Crystal record: TiV2Ir (Ama2)

The starting structure is a calculated one from the Open Quantum Materials Database.

Method
r2SCAN: meta-GGA DFT (our DFT code), gave the structure
HSE06: hybrid DFT (our DFT code), at the r2SCAN geometry
PBEsol: plane-wave DFT (our DFT code), relaxed for itself
PET-OMAD-S: machine-learned potential, relaxed for itself

Computing times, on virtual CPUs of a shared AMD EPYC server
Method | k-points | One run
r2SCAN (our DFT code) | 7×7×7 | 72 s on 1 CPU
r2SCAN (VASP) | 7×7×7 | not given
PBEsol (our DFT code) | 7×7×7 | 44 s on 1 CPU
MS0 (VASP) | 7×7×7 | not given
r2SCAN+SOC (our DFT code) | 7×7×7 | 1.8 min on 2 CPUs
HSE06 (our DFT code) | 7×7×7 | 92 s on 6 CPUs
PET-OMAD-S | n/a | under 1 s on 1 CPU
One run is the wall time to compute the 8-atom cell from scratch, at fixed geometry with those k-points, plus any analysis of its bands, orbitals and charges, which differs between methods.

HSE06 tends to make a metal's bands too wide and its moments too large, so a GGA is often nearer to measurement. The density of states is a broadened average over interpolated bands, and can be 20% or more from the value at the Fermi level itself.

Structure
The crystal is orthorhombic (Ama2). Its primitive cell in fractional coordinates:
a, b, c = 4.819, 4.836, 4.836 Å; α, β, γ = 89.93°, 90°, 90°
Ti 0.25 0.8751 0.1253
Ti 0.75 0.1253 0.8751
V 0 0.6278 0.6278
V 0.5 0.6278 0.6278
V 0.25 0.3788 0.1244
V 0.75 0.1244 0.3788
Ir 0.25 0.1308 0.6221
Ir 0.75 0.6221 0.1308

Stability
At 0 K, PBEsol finds no imaginary vibration at the zone centre.

Properties
Property | Method and value
Formation energy (eV/atom) | r2SCAN gives −0.576, PBEsol gives −0.532, PET-OMAD-S gives −0.516
Volume per atom (Å³) | r2SCAN gives 14.08, PBEsol gives 13.82, PET-OMAD-S gives 13.82
Bulk modulus (GPa) | PBEsol gives 232, PET-OMAD-S gives 206
Density of states at E_F (states/eV per atom) | r2SCAN gives 0.72, HSE06 gives 0.55, PBEsol gives 0.74
Shear modulus (GPa) | PBEsol gives 108, PET-OMAD-S gives 93
Debye temperature from elasticity (K) | PBEsol gives 449, PET-OMAD-S gives 416
Highest phonon at Γ (cm⁻¹) | PBEsol gives 366, PET-OMAD-S gives 353

It has no band gap in r2SCAN. It has none in HSE06 either.